Relaxed structures: KBeSb

In KBeSb, every K atom was replaced by Na, Rb or Cs. Each began in the structure of KBeSb, and the atoms and the lattice relaxed within its symmetry.

KBeSb (P-6m2), relaxed in PBEsol (Quantum ESPRESSO):
{"group": "P-6m2", "cell": {"a": 4.173, "c": 5.334}, "sites": [["Be", "1b", 0, 0, 0.5], ["K", "1e", "2/3", "1/3", 0], ["Sb", "1d", "1/3", "2/3", 0.5]]}

KBeSb (P-6m2), relaxed in AM05 (VASP):
{"group": "P-6m2", "cell": {"a": 4.196, "c": 5.419}, "sites": [["Be", "1b", 0, 0, 0.5], ["K", "1e", "2/3", "1/3", 0], ["Sb", "1d", "1/3", "2/3", 0.5]]}

NaBeSb (P-6m2), relaxed in PBEsol (Quantum ESPRESSO):
{"group": "P-6m2", "cell": {"a": 4.115, "c": 4.758}, "sites": [["Be", "1b", 0, 0, 0.5], ["Na", "1e", "2/3", "1/3", 0], ["Sb", "1d", "1/3", "2/3", 0.5]]}

NaBeSb (P-6m2), relaxed in AM05 (VASP):
{"group": "P-6m2", "cell": {"a": 4.131, "c": 4.803}, "sites": [["Be", "1b", 0, 0, 0.5], ["Na", "1e", "2/3", "1/3", 0], ["Sb", "1d", "1/3", "2/3", 0.5]]}

RbBeSb (P-6m2), relaxed in PBEsol (Quantum ESPRESSO):
{"group": "P-6m2", "cell": {"a": 4.2, "c": 5.648}, "sites": [["Be", "1b", 0, 0, 0.5], ["Rb", "1e", "2/3", "1/3", 0], ["Sb", "1d", "1/3", "2/3", 0.5]]}

RbBeSb (P-6m2), relaxed in AM05 (VASP):
{"group": "P-6m2", "cell": {"a": 4.222, "c": 5.72}, "sites": [["Be", "1b", 0, 0, 0.5], ["Rb", "1e", "2/3", "1/3", 0], ["Sb", "1d", "1/3", "2/3", 0.5]]}

CsBeSb (P-6m2), relaxed in PBEsol (Quantum ESPRESSO):
{"group": "P-6m2", "cell": {"a": 4.211, "c": 6.01}, "sites": [["Be", "1b", 0, 0, 0.5], ["Cs", "1e", "2/3", "1/3", 0], ["Sb", "1d", "1/3", "2/3", 0.5]]}

CsBeSb (P-6m2), relaxed in AM05 (VASP):
{"group": "P-6m2", "cell": {"a": 4.239, "c": 6.087}, "sites": [["Be", "1b", 0, 0, 0.5], ["Cs", "1e", "2/3", "1/3", 0], ["Sb", "1d", "1/3", "2/3", 0.5]]}

RbBeSb (P-6m2), held on the lattice of KBeSb, relaxed in r2SCAN (VASP):
{"group": "P-6m2", "cell": {"a": 4.215, "c": 5.432}, "sites": [["Be", "1b", 0, 0, 0.5], ["Rb", "1e", "2/3", "1/3", 0], ["Sb", "1d", "1/3", "2/3", 0.5]]}

RbBeSb (P-6m2), held on the lattice of KBeSb, relaxed in PBEsol (Quantum ESPRESSO):
{"group": "P-6m2", "cell": {"a": 4.173, "c": 5.334}, "sites": [["Be", "1b", 0, 0, 0.5], ["Rb", "1e", "2/3", "1/3", 0], ["Sb", "1d", "1/3", "2/3", 0.5]]}

RbBeSb (P-6m2), held on the lattice of KBeSb, relaxed in AM05 (VASP):
{"group": "P-6m2", "cell": {"a": 4.196, "c": 5.419}, "sites": [["Be", "1b", 0, 0, 0.5], ["Rb", "1e", "2/3", "1/3", 0], ["Sb", "1d", "1/3", "2/3", 0.5]]}
